Crystal record: Sc8BiSbTe6 (Fmm2)

Sc8BiSbTe6 was modelled from Sc4SbSe3 (Pmm2) by replacing Se by Te, then replacing 50% of the Sb by Bi in an ordered pattern.

Our DFT code relaxed the cell in r2SCAN, with our DFT code's soft PAW datasets, plane waves to 500 eV, Gaussian smearing of 0.1 eV. A copy was also relaxed with the hybrid HSE06 (our DFT code) and PBEsol (our DFT code).

Computing times, on virtual CPUs of a shared AMD EPYC server
Method | k-points | One run
r2SCAN (our DFT code) | 5×5×5 | 1.7 min on 2 CPUs
r2SCAN (VASP) | 5×5×5 | not given
PBEsol (our DFT code) | 5×5×5 | 2.1 min on 1 CPU
r2SCAN+SOC (our DFT code) | 5×5×5 | 2.4 min on 6 CPUs
HISS (our DFT code) | 5×5×5 | 97 s on 16 CPUs
HSE06 (our DFT code) | 5×5×5 | 93 s on 12 CPUs
One run is the wall time to compute the 16-atom cell from scratch, at fixed geometry with those k-points, plus any analysis of its bands, orbitals and charges, which differs between methods.

HSE06 tends to make a metal's bands too wide and its moments too large, so a GGA is often nearer to measurement. The density of states is a broadened average over interpolated bands, and can be 20% or more from the value at the Fermi level itself. The k-mesh alone can make changes of about 3% in the density of states, so its trend here is hardly resolved.

The crystal is orthorhombic (Fmm2). Its primitive cell in extended XYZ format, in Å:
16
Lattice="-4.2081 6.8057 0 -4.2081 -6.8057 0 4.2081 0 7.2831" pbc="T T T"
Sc 0 -5.125 7.172
Sc 0 1.699 7.226
Sc 0 -1.699 7.226
Sc 0 5.125 7.172
Sc -2.058 -5.12 3.604
Sc -2.15 1.686 3.604
Sc -2.15 -1.686 3.604
Sc -2.058 5.12 3.604
Te -4.208 -3.436 2.356
Te -4.208 3.436 2.356
Te -6.312 0 1.155
Te -2.104 0 1.155
Te -2.104 -3.403 6.02
Te -2.104 3.403 6.02
Bi 0 0 4.789
Sb -4.208 0 4.792

Property | r2SCAN | HSE06 | PBEsol
Formation energy (eV/atom) | −1.291 | −1.268 | −1.152
Volume per atom (Å³) | 26.07 | 25.77 | 24.99
Bulk modulus (GPa) | n/a | n/a | 69
Density of states within 0.4 eV of E_F (states/eV per atom) | 0.60 | 0.43 | 0.66

It has no band gap in r2SCAN, and the states at the Fermi level are mainly Sc d. It has none in HISS or HSE06 either.

At 0 K, PBEsol finds no imaginary vibration at the zone centre.